Relaxed structures: In2NP

One point defect at a time was put into In2NP: N vacancy; In vacancy (next to 3 N and 1 P); H interstitial. The perfect cell has 28 atoms. Its lattice was held, and the atoms relaxed.

A neutral N vacancy in In2NP (R3m), 28-atom cell, relaxed in PBE (VASP):
{"group": "R3", "cell": {"a": 10.26, "c": 19.355}, "sites": [["In", "3a", 0, 0, 0.0437], ["In", "3a", 0, 0, 0.487], ["In", "9b", 0.0509, 0.2393, 0.6759], ["In", "9b", 0.0556, 0.2716, 0.1551], ["In", "9b", 0.1373, 0.7125, 0.0087], ["In", "9b", 0.141, 0.7067, 0.4917], ["N", "9b", 0.0384, 0.2294, 0.7896], ["N", "9b", 0.1417, 0.7068, 0.123], ["P", "3a", 0, 0, 0.6199], ["P", "9b", 0.0467, 0.2375, 0.2866], ["P", "9b", 0.159, 0.7112, 0.6274]]}

A neutral In vacancy (next to 3 N and 1 P) in In2NP (R3m), 28-atom cell, relaxed in PBE (VASP):
{"group": "R3", "cell": {"a": 10.26, "c": 19.355}, "sites": [["In", "3a", 0, 0, 0.7298], ["In", "9b", 0.0427, 0.2233, 0.3944], ["In", "9b", 0.0436, 0.2334, 0.8706], ["In", "9b", 0.1381, 0.7043, 0.2041], ["In", "9b", 0.1415, 0.7158, 0.7309], ["N", "3a", 0, 0, 0.8411], ["N", "9b", 0.038, 0.2335, 0.5066], ["N", "9b", 0.1011, 0.7268, 0.8359], ["P", "3a", 0, 0, 0.3221], ["P", "9b", 0.0476, 0.2381, 0.0053], ["P", "9b", 0.147, 0.7201, 0.3366]]}

A neutral H interstitial in In2NP (R3m), 28-atom cell, relaxed in PBE (VASP):
29
Lattice="3.8778 -4.4777 6.4515 1.9389 5.5971 6.4515 -5.8167 -1.1194 6.4515" pbc="T T T"
In 0.056 -0.026 0.197
N 0.431 -0.252 2.353
H -0.334 0.187 2.893
P 0.029 -2.244 5.569
P -1.902 1.094 5.585
P 1.945 1.111 5.579
In -1.922 -1.164 6.641
In 0.026 2.272 6.638
In 1.948 -1.118 6.665
N -1.855 -1.135 8.835
N 0.011 2.276 8.831
N 1.887 -1.019 8.859
In -0.027 0.107 9.445
In -2.05 -3.374 9.483
In 3.926 -0.056 9.491
In -3.67 -0.001 9.475
In 2.026 3.176 9.466
In -1.924 3.377 9.465
In 1.347 -3.01 9.61
P 0.024 -0.034 12.017
P -1.91 3.312 12.028
P -1.919 -3.362 12.076
P 3.881 0.036 12.071
In 0.034 -2.252 13.137
In -1.913 1.065 13.099
In 1.912 1.136 13.115
N 0.046 -2.264 15.321
N -1.913 1.019 15.292
N 1.809 1.143 15.311
